Relaxed structures from a DFT study of AlAs (F-43m)

They can include metastable forms, forms that only their symmetry keeps from distorting, and reference structures, such as a clean host or a free molecule. Many lattices were held, and may come from another functional.

The perfect crystal (AlAs), relaxed in r2SCAN with the lattice free:
{"group": "F-43m", "cell": {"a": 5.677}, "sites": [["Al", "4a", 0, 0, 0], ["As", "4d", 0.25, 0.25, 0.75]]}

The perfect crystal (AlAs), relaxed in PBEsol with the lattice free:
{"group": "F-43m", "cell": {"a": 5.682}, "sites": [["Al", "4a", 0, 0, 0], ["As", "4d", 0.25, 0.25, 0.75]]}
